ScMn2Zn4 (I4/mmm)

ScMn2Zn4 was derived from ScMn2Ga4 (I4/mmm) by replacing Ga by Zn.

The DFT code relaxed the cell in r2SCAN, with the DFT code's soft PAW datasets, plane waves to 500 eV, Gaussian smearing of 0.1 eV. A copy was also relaxed with the hybrid HISS, PBEsol and the machine-learned potential MACE-MPA-0.

Computing times, on virtual CPUs of a shared AMD EPYC server
Method | k-points | One run
r2SCAN | 9×9×9 | 1.8 min on 1 CPU
PBEsol | 9×9×9 | 60 s on 1 CPU
r2SCAN+rVV10 | 9×9×9 | 81 s on 1 CPU
HISS | 7×7×7 | 2.3 min on 8 CPUs
MACE-MPA-0 | n/a | under 1 s on 1 CPU
PBEsol+DMFT (w2dynamics) | 10×10×10 | not given
One run is the wall time to compute the 7-atom cell from scratch, at fixed geometry with those k-points, plus any analysis of its bands, orbitals and charges, which differs between methods. DMFT's k-points and times are for primitive cells, which can have fewer atoms, and one run covers its bands and all the iterations of its loop.

r2SCAN tends to overstate a metal's moments. The formation energy's elemental references include antiferromagnetic fcc Mn. HISS tends to make a metal's bands too wide and its moments too large, so a GGA is often nearer to measurement. HISS is a doubly range-separated hybrid on PBE, with exact exchange only at middle range. The density of states is a broadened average over interpolated bands, and can be 20% or more from the value at the Fermi level itself. Bulk ScMn2Zn4 was computed with parallel spins. At its relaxed geometry under PBEsol, the lower of two antiparallel starts ends about 35 meV per magnetic atom lower, so the moment, gap and stability given are not the ground state's. That test may not hold for r2SCAN, which finds much larger moments.

The crystal is tetragonal (I4/mmm). Its primitive cell in fractional coordinates:
a, b, c = 5.263, 5.263, 5.263 Å; α, β, γ = 104.06°, 104.06°, 120.93°
Sc 0 0 0
Mn 0.75 0.25 0.5
Mn 0.25 0.75 0.5
Zn 0.3057 0.3057 0.6114
Zn 0.6943 0.6943 0.3886
Zn 0.3057 0.6943 0
Zn 0.6943 0.3057 0

Property | r2SCAN | HISS | PBEsol | MACE-MPA-0
Formation energy (eV/atom) | −0.223 | n/a | −0.095 | −0.123
Spin moment per atom (μB) | 1.01 | 1.12 | 0.74 | n/a
Volume per atom (Å³) | 15.55 | 16.62 | 14.24 | 15.15
Bulk modulus (GPa) | 90 | n/a | 89 | 64
Density of states at E_F (states/eV per atom) | 0.50 | 0.38 | 0.79 | n/a
Shear modulus (GPa) | 51 | n/a | 59 | 40
Debye temperature from elasticity (K) | 376 | n/a | 397 | 331

It has no band gap in r2SCAN. It has none in HISS either. Dynamical mean-field theory (PBEsol+DMFT in w2dynamics; U = 6 eV and J = 0.76 eV on Mn d) describes the paramagnet at 600 K. Such results depend on U and J. The paramagnet is a bad metal, in which d electrons of Mn scatter too strongly to form quasiparticles, so it has no mass enhancement. It has unscreened d moments of up to 3.1 μB.

At 0 K, PBEsol finds no imaginary vibration at the zone centre.